Relaxed structures: SnGeS3

In SnGeS3, one S atom in 24 (site 2 of 3) was replaced by Se, Br or Bi. All runs used one cell of 40 atoms, in which the atoms and the lattice relaxed.

SnGeS3 (P21/c), relaxed in r2SCAN+rVV10:
{"group": "P2_1/c", "cell": {"a": 7.311, "b": 10.115, "c": 6.854, "beta": 105.14}, "sites": [["Ge", "4e", 0.3178, 0.7085, 0.9972], ["S", "4e", 0.0525, 0.678, 0.4214], ["S", "4e", 0.2224, 0.5043, 0.9138], ["S", "4e", 0.4912, 0.215, 0.1867], ["Sn", "4e", 0.1231, 0.0818, 0.7728]]}

Se substituting for S (site 2 of 3) in SnGeS3 (P21/c), 1 in 24, relaxed in r2SCAN+rVV10:
40
Lattice="5.5099 -0.0067 6.6872 -0.0035 10.0528 -0.008 -9.1358 -0.0017 6.623" pbc="T T T"
S -0.511 1.808 0.501
Sn -1.318 9.207 1.526
Sn 0.416 4.175 1.791
S -0.391 6.83 2.829
S 0.868 10.022 2.755
Ge -3.214 2.091 3.313
Ge 1.421 7.963 3.323
S -1.401 3.225 3.816
S -2.689 0.03 3.903
S -4.927 2.918 4.505
S 2.365 2.867 4.608
Sn -2.223 5.872 4.849
Sn -0.501 0.85 5.132
S -5.084 7.91 5.389
S 2.223 7.898 5.431
S -7.347 5.049 6.033
S -0.037 5.051 6.079
S -1.308 8.256 6.16
Ge -4.13 2.95 6.611
Ge -6.802 7.108 6.612
Ge 3.189 2.942 6.698
Ge 0.502 7.115 6.655
S -2.317 1.818 7.13
S -3.603 5.005 7.225
S 3.731 5.006 7.266
Se -5.952 2.016 7.818
S 1.471 2.14 7.907
Sn -3.138 9.2 8.192
Sn -1.416 4.172 8.438
S -5.994 7.173 8.718
S 1.321 7.183 8.756
S -0.943 10.033 9.401
S -2.216 6.839 9.482
Ge -5.055 2.048 10.027
Ge -0.4 7.97 9.977
S -3.243 3.204 10.479
S -4.499 10.043 10.594
Sn -4.029 5.87 11.52
Sn -2.308 0.838 11.772
S -3.104 8.244 12.816

Se substituting for S (site 2 of 3) in SnGeS3 (P21/c), 1 in 24, relaxed in rVV10:
40
Lattice="5.4852 -0.0071 6.7826 0.0005 10.1875 -0.0118 -9.1614 -0.0078 6.7724" pbc="T T T"
S -0.54 1.817 0.507
Sn -1.356 9.32 1.55
Sn 0.445 4.221 1.824
S 0.895 10.171 2.799
S -0.382 6.905 2.88
Ge -3.271 2.11 3.375
Ge 1.453 8.078 3.378
S -1.436 3.284 3.882
S -2.732 0.018 3.973
S -5.007 2.986 4.577
S 2.283 2.936 4.657
Sn -2.277 5.962 4.94
Sn -0.482 0.869 5.23
S -5.04 8.036 5.52
S 2.274 8.035 5.533
S -7.336 5.101 6.169
S -0.027 5.104 6.187
S -1.31 8.376 6.271
Ge -4.198 2.994 6.735
Ge 3.115 2.993 6.797
Ge -6.781 7.19 6.761
Ge 0.525 7.198 6.766
S -2.361 1.822 7.259
S -3.658 5.08 7.357
S 3.673 5.085 7.372
Se -6.045 1.99 7.955
S 1.372 2.141 8.017
Sn -3.203 9.314 8.337
Sn -1.406 4.212 8.589
S -5.957 7.234 8.917
S 1.355 7.245 8.917
S -0.941 10.176 9.569
S -2.226 6.907 9.654
Ge -5.133 2.061 10.222
Ge -0.39 8.08 10.153
S -3.298 3.259 10.671
S -4.566 10.157 10.793
Sn -4.108 5.954 11.728
Sn -2.313 0.85 11.981
S -3.125 8.367 13.051

Br substituting for S (site 2 of 3) in SnGeS3 (P21/c), 1 in 24, spin-polarized, relaxed in r2SCAN+rVV10:
40
Lattice="5.5249 0.0338 6.823 0.0152 10.016 0.04 -9.1072 0.0113 6.7102" pbc="T T T"
S -0.475 1.768 0.508
Sn -1.298 9.224 1.637
Sn 0.462 4.105 1.856
S 0.89 10.007 2.891
S -0.351 6.775 2.967
Ge -3.133 2.119 3.336
Ge 1.446 7.945 3.464
S -1.304 3.22 3.867
S -2.668 0.069 4.001
S -4.827 3.068 4.454
S 2.427 2.941 4.805
Sn -2.112 5.985 4.973
Sn -0.458 0.885 5.211
S -5.124 7.977 5.471
S 2.259 7.868 5.573
S -7.26 5.066 6.169
S -0.033 5.047 6.256
S -1.27 8.249 6.33
Ge -4.072 2.999 6.551
Ge -6.784 7.129 6.764
Ge 0.535 7.098 6.826
Ge 3.24 2.967 6.87
S -2.359 1.827 7.219
S -3.726 4.959 7.443
Br -5.967 1.846 7.51
S 3.816 5.013 7.5
S 1.542 2.161 8.089
Sn -3.179 9.155 8.428
Sn -1.505 4.143 8.632
S -5.964 7.212 8.881
S 1.335 7.181 8.944
S -0.924 10.03 9.527
S -2.22 6.85 9.718
Ge -4.943 2.207 10.22
Ge -0.386 7.98 10.164
S -4.515 0.044 10.704
S -3.051 3.226 10.848
Sn -3.972 5.874 11.833
Sn -2.285 0.777 11.88
S -3.131 8.225 13.144

Br substituting for S (site 2 of 3) in SnGeS3 (P21/c), 1 in 24, spin-polarized, relaxed in rVV10:
40
Lattice="5.4942 0.0299 6.9191 0.0044 10.1276 0.043 -9.1427 0.0227 6.8744" pbc="T T T"
S -0.527 1.781 0.508
Sn -1.343 9.303 1.66
Sn 0.457 4.164 1.895
S 0.908 10.135 2.928
S -0.35 6.839 3.024
Ge -3.2 2.124 3.402
Ge 1.474 8.043 3.524
S -1.361 3.28 3.952
S -2.707 0.044 4.064
S -4.919 3.099 4.55
S 2.295 3.004 4.871
Sn -2.192 6.056 5.081
Sn -0.431 0.908 5.297
S -5.072 8.076 5.624
S 2.285 8 5.692
S -7.286 5.108 6.32
S -0.045 5.094 6.388
S -1.295 8.365 6.462
Ge -4.105 3.036 6.673
Ge -6.773 7.199 6.926
Ge 3.134 3.017 6.972
Ge 0.536 7.178 6.959
S -2.382 1.824 7.361
S -3.767 5.036 7.564
S 3.731 5.094 7.609
Br -6.044 1.832 7.676
S 1.414 2.164 8.214
Sn -3.255 9.251 8.596
Sn -1.494 4.201 8.813
S -5.945 7.247 9.102
S 1.358 7.237 9.126
S -0.943 10.159 9.73
S -2.241 6.903 9.909
Ge -5.084 2.222 10.405
Ge -0.385 8.078 10.367
S -3.16 3.313 11.03
S -4.601 10.15 10.961
Sn -2.338 0.831 12.099
Sn -4.074 5.969 12.051
S -3.153 8.364 13.387

Bi substituting for S (site 2 of 3) in SnGeS3 (P21/c), 1 in 24, spin-polarized, relaxed in r2SCAN+rVV10:
40
Lattice="5.5963 0.0174 6.8236 0.0428 9.9098 -0.0119 -9.2343 -0.0478 6.7182" pbc="T T T"
S -0.531 1.718 0.49
Sn -1.258 9.085 1.56
Sn 0.376 4.131 1.881
S -0.306 6.668 2.931
S 0.917 9.86 2.855
Ge -3.183 2.101 3.329
Ge 1.512 7.799 3.401
S -1.328 3.195 3.839
S -2.678 0.042 3.957
S -4.841 3.052 4.449
S 2.459 2.841 4.78
Sn -2.207 5.804 4.996
Sn -0.524 0.853 5.267
S -5.126 7.795 5.444
S 2.285 7.755 5.528
S -7.367 4.914 6.127
S -0.01 4.948 6.213
S -1.27 8.146 6.312
Ge -4.214 2.96 6.643
Ge -6.805 6.962 6.725
Ge 3.268 2.905 6.844
Ge 0.551 7.003 6.782
S -2.369 1.798 7.154
S -3.557 4.995 7.31
S 3.851 4.966 7.419
Bi -6.378 1.864 7.834
S 1.573 2.111 8.069
Sn -3.119 9.005 8.384
Sn -1.429 4.015 8.531
S -5.995 7.018 8.85
S 1.368 7.098 8.894
S -0.951 0.009 9.551
S -2.175 6.732 9.689
Ge -5.098 1.974 10.214
Ge -0.344 7.856 10.151
S -3.236 3.108 10.663
S -4.455 9.807 10.808
Sn -3.964 5.783 11.769
Sn -2.309 0.797 11.852
S -3.036 8.109 13.104

Bi substituting for S (site 2 of 3) in SnGeS3 (P21/c), 1 in 24, spin-polarized, relaxed in rVV10:
40
Lattice="5.5534 0.0186 6.9207 0.0319 10.0719 -0.0021 -9.2368 -0.0316 6.8738" pbc="T T T"
S -0.569 1.748 0.499
Sn -1.319 9.249 1.583
Sn 0.361 4.252 1.953
S 0.935 10.042 2.901
S -0.325 6.81 3
Ge -3.254 2.132 3.399
Ge 1.539 7.948 3.462
S -1.384 3.273 3.933
S -2.718 0.037 4.017
S -4.936 3.108 4.536
S 2.368 2.924 4.837
Sn -2.284 5.919 5.11
Sn -0.515 0.893 5.367
S -5.062 7.95 5.589
S 2.325 7.925 5.638
S -7.347 4.989 6.293
S -0.005 5.034 6.323
S -1.276 8.304 6.435
Ge -4.287 3.004 6.789
Ge 3.171 2.976 6.95
Ge -6.774 7.074 6.882
Ge 0.566 7.117 6.906
S -2.405 1.805 7.301
S -3.607 5.081 7.453
S 3.75 5.076 7.531
Bi -6.496 1.888 8.012
S 1.45 2.13 8.185
Sn -3.178 9.152 8.532
Sn -1.415 4.082 8.699
S -5.952 7.11 9.059
S 1.406 7.189 9.067
S -0.935 0.011 9.723
S -2.184 6.82 9.868
Ge -0.335 7.984 10.342
Ge -5.157 2.024 10.416
S -3.266 3.185 10.876
S -4.517 9.975 11.015
Sn -2.297 0.808 12.041
Sn -4.034 5.886 11.988
S -3.067 8.263 13.339
